Crystal record: W4GeSi7 (Pm)

The starting structure is that of WSi2 (I4/mmm), with 1/8 of the Si replaced by Ge in one ordered arrangement.

The geometry is from PBE (VASP, 500 eV cutoff) under symmetry constraints. Values from the machine-learned potential PET-OMat-S follow a separate relaxation.

Computing times, on virtual CPUs of a shared server
Method | k-points | One run
PBE (VASP) | 7×7×4 | 4.3 min on 2 CPUs
PET-OMat-S | n/a | under 1 s on 1 CPU
One run is the wall time to compute the 12-atom cell from scratch, at fixed geometry with those k-points, plus any analysis of its bands, orbitals and charges, which differs between methods.

The density of states is a broadened average over interpolated bands, and can be 20% or more from the value at the Fermi level itself.

data_W4GeSi7
_symmetry_space_group_name_H-M 'Pm'
_symmetry_Int_Tables_number 6
_cell_length_a 4.574
_cell_length_b 4.59
_cell_length_c 7.942
_cell_angle_alpha 90
_cell_angle_beta 90.2
_cell_angle_gamma 90
loop_
_atom_site_label
_atom_site_fract_x
_atom_site_fract_y
_atom_site_fract_z
Si1 0.4989 0 0.8331
Si2 0.0045 0 0.668
Si3 0.9928 0 0.3307
Si4 0.5014 0 0.1671
Si5 0.7465 0.5 0.5871
Si6 0.2488 0.5 0.0788
Si7 0.7521 0.5 0.9183
Ge1 0.2499 0.5 0.4159
W1 0.0001 0 0.0002
W2 0.5061 0 0.5018
W3 0.2503 0.5 0.7526
W4 0.7486 0.5 0.2465

At 0 K, PET-OMat-S finds no imaginary vibration in a supercell of 48 atoms.

Method | Formation energy (eV/atom) | Volume per atom (Å³) | Bulk modulus (GPa) | Density of states within 0.4 eV of E_F (states/eV per atom)
PBE | −0.273 | 13.90 | n/a | 0.15
PET-OMat-S | −0.269 | 13.88 | 209 | n/a

It has no band gap in PBE, and the states at the Fermi level are mainly W d.